Tetragonal Sb2Sc5N7 from first principles

Sb2Sc5N7 was built from In2Ga5N7 (I-4m2; itself made from GaN by substitution) by replacing Ga by Sc, then replacing In by Sb.

PBEsol: plane-wave DFT (VASP), gave the structure
MACE-MPA-0: machine-learned potential, relaxed for itself

Computing times, on virtual CPUs of a shared server
Method | k-points | One run
PBEsol (VASP) | 9×9×9 | 3.3 min on 8 CPUs
MACE-MPA-0 | n/a | under 1 s on 1 CPU
One run is the wall time to compute the 14-atom cell from scratch, at fixed geometry with those k-points, plus any analysis of its bands, orbitals and charges, which differs between methods.

A machine-learned potential finds that this structure, once disturbed, distorts and gains at least 95 meV per atom. The density of states is a broadened average over interpolated bands, and can be 20% or more from the value at the Fermi level itself.

Formation energy (eV/atom): PBEsol gives −0.948, MACE-MPA-0 gives −0.946
Volume per atom (Å³): PBEsol gives 15.27, MACE-MPA-0 gives 15.76
Density of states within 0.4 eV of E_F (states/eV per atom): PBEsol gives 0.28

It has no band gap in PBEsol.

At 0 K, MACE-MPA-0 finds it unstable, with imaginary vibration at the zone centre (down to 141i cm⁻¹).

Tetragonal, I-4m2 (No. 119), with a = 3.610 Å, c = 32.801 Å
N 4f (0, 1/2, 0.1833), 4f (1/2, 0, 0.1160), 4f (0, 1/2, 0.0339), 2d (1/2, 0, 1/4)
Sc 4e (0, 0, 0.2832), 4e (0, 0, 0.1506), 2a (0, 0, 0)
Sb 4e (0, 0, 0.4251)